Computed properties of In2Ga3Al3N8 (Pm)

The starting structure is that of InGa3N4 (P3m1), with half of the Ga replaced by Al in one ordered arrangement.

VASP relaxed the cell in PBE, with PBE PAW potentials (N, Al, Ga_d, In_d), a 520 eV cutoff, Gaussian smearing of 0.02 eV. That geometry also served for the hybrid HSE06@PBE (GPAW). A copy was also relaxed with the machine-learned potential MACE-MPA-0.

Computing times, on virtual CPUs of a shared server
Method | k-points | One run
PBE (VASP) | 5×8×3 | not given
mBJ (VASP) | 5×8×3 | not given
HSE06@PBE (GPAW) | 3×4×2 | 3 min on 6 CPUs
MACE-MPA-0 | n/a | under 1 s on 1 CPU
One run is the wall time to compute the 16-atom cell from scratch, at fixed geometry with those k-points, plus any analysis of its bands, orbitals and charges, which differs between methods.

The crystal is monoclinic (Pm). Its primitive cell in extended XYZ format, in Å:
16
Lattice="-0.0039 0 -5.6577 0 -3.2659 0 -10.6925 0 0" pbc="T T T"
N -0.843 -1.633 -0.952
N -5.918 -1.633 -0.988
N -3.376 0 -5.616
N -8.476 0 -5.605
N -0.928 0 -3.762
N -5.958 0 -3.722
N -3.426 -1.633 -2.877
N -8.462 -1.633 -2.881
Al -2.809 0 -3.763
Al -7.868 0 -3.765
Al -5.338 -1.633 -2.838
Ga -2.786 -1.633 -0.955
Ga -7.88 -1.633 -0.946
Ga -5.333 0 -5.649
In -10.677 0 -5.638
In -10.669 -1.633 -2.849

Property | Method and value
Band gap (eV) | PBE gives 1.00, HSE06@PBE gives 2.10
Formation energy (eV/atom) | PBE gives −0.603, MACE-MPA-0 gives −0.680
Volume per atom (Å³) | PBE gives 12.35, MACE-MPA-0 gives 12.27
Bulk modulus (GPa) | MACE-MPA-0 gives 158
Harmonic-mean electron mass (m_e) | PBE gives 0.175
Harmonic-mean hole mass (m_e) | PBE gives 0.58

In PBE the gap is direct; the valence edge is mainly N p.

At 0 K, MACE-MPA-0 finds no imaginary vibration in a supercell of 32 atoms.